LiCd2AlO4 (I-42m)

This crystal was built from LiZn2AlO4 (I-42m) by replacing Zn by Cd.

How was it computed?
r2SCAN: meta-GGA DFT (our DFT code), gave the structure
HSE06: hybrid DFT (our DFT code), at the r2SCAN geometry
PBEsol: plane-wave DFT (our DFT code), relaxed for itself
RPA@r2SCAN: random-phase approximation (VASP), at the r2SCAN geometry

Computing times, on virtual CPUs of a shared Intel Xeon server
Method | k-points | One run
r2SCAN (our DFT code) | 8×8×8 | 98 s on 1 CPU
PBEsol (our DFT code) | 8×8×8 | 61 s on 1 CPU
r2SCAN+D3(BJ)-ATM (our DFT code) | 8×8×8 | 3 min on 1 CPU
TASK (VASP) | 8×8×8 | not given
HSE06 (our DFT code) | 5×5×5 | 67 s on 2 CPUs
DD-r2SCANH (our DFT code) | 5×5×5 | 2 min on 2 CPUs
RPA@r2SCAN (VASP) | n/a | not given
One run is the wall time to compute the 8-atom cell from scratch, at fixed geometry with those k-points, plus any analysis of its bands, orbitals and charges, which differs between methods. One run of DD-r2SCANH (our DFT code) leaves out the run for its permittivity. The RPA's time for a cell covers about twenty starts of its program, on the primitive cell and several k-meshes, which count as one run.

The RPA's numerical error is about 5 meV per atom in a crystal with a clear gap and 15 in one without, or at times three times that, so it doesn't resolve smaller differences.

Where are the atoms?
The crystal is tetragonal, I-42m (No. 121), with a = 4.726 Å, c = 9.382 Å. Its sites are Li 2a (0, 0, 0); O 8i (0.276, 0.276, 0.102); Al 2b (0, 0, 1/2); Cd 4d (0, 1/2, 1/4). Li has 4 O at 2.08 Å; Al has 4 O at 1.78 Å; Cd has 4 O at 2.18 Å.

What is known of its stability?
At 0 K, r2SCAN finds no imaginary vibration at the zone centre.

What does the calculation predict?
Property | Method and value
Band gap (eV) | r2SCAN gives 1.90, HSE06 gives 2.93, PBEsol gives 1.40
Formation energy (eV/atom) | r2SCAN gives −2.013, PBEsol gives −1.839, RPA@r2SCAN gives −2.043
Volume per atom (Å³) | r2SCAN gives 13.09, PBEsol gives 13.01
Mean static permittivity | r2SCAN gives 8.6, PBEsol gives 9.2
Bulk modulus (GPa) | PBEsol gives 92
Harmonic-mean electron mass (m_e) | r2SCAN gives 0.307, PBEsol gives 0.270

In r2SCAN the valence edge is mainly O p; the conduction edge is mainly Cd s and O s. The hybrid DD-r2SCANH in our DFT code disagrees on the band gap, giving 4.11 eV.